Relaxed structures: In2GaAlSb4

In In2GaAlSb4, one Ga atom in 4 was replaced by Ti or Ge. All runs used one cell of 32 atoms, in which the atoms and the lattice relaxed.

In2GaAlSb4 (P-4m2), relaxed in PBEsol (VASP):
{"group": "P-4m2", "cell": {"a": 4.477, "c": 12.643}, "sites": [["Al", "1a", 0, 0, 0], ["Ga", "1d", 0, 0, 0.5], ["In", "2f", 0.5, 0.5, 0.2508], ["Sb", "2g", 0, 0.5, 0.1173], ["Sb", "2g", 0, 0.5, 0.6162]]}

Ti substituting for Ga in In2GaAlSb4 (P-4m2), 1 in 4, spin-polarized, relaxed in PBEsol (VASP):
{"group": "I-4m2", "cell": {"a": 8.991, "c": 25.232}, "sites": [["Al", "2c", 0, 0.5, 0.25], ["Al", "2d", 0, 0.5, 0.75], ["Al", "4e", 0, 0, 0.2496], ["Ga", "2b", 0, 0, 0.5], ["Ga", "4f", 0, 0.5, 0.0006], ["In", "16j", 0.2491, 0.2492, 0.6248], ["Sb", "8i", 0, 0.2496, 0.3082], ["Sb", "8i", 0, 0.2501, 0.8088], ["Sb", "8i", 0, 0.2501, 0.5578], ["Sb", "8i", 0, 0.2514, 0.0579], ["Ti", "2a", 0, 0, 0]]}

Ge substituting for Ga in In2GaAlSb4 (P-4m2), 1 in 4, relaxed in PBEsol (VASP):
{"group": "I-4m2", "cell": {"a": 8.992, "c": 25.273}, "sites": [["Al", "2c", 0, 0.5, 0.25], ["Al", "2d", 0, 0.5, 0.75], ["Al", "4e", 0, 0, 0.2499], ["Ga", "2b", 0, 0, 0.5], ["Ga", "4f", 0, 0.5, 0.5009], ["Ge", "2a", 0, 0, 0], ["In", "16j", 0.2491, 0.25, 0.6249], ["Sb", "8i", 0, 0.2494, 0.5582], ["Sb", "8i", 0, 0.2499, 0.8086], ["Sb", "8i", 0, 0.25, 0.3084], ["Sb", "8i", 0, 0.2545, 0.0584]]}
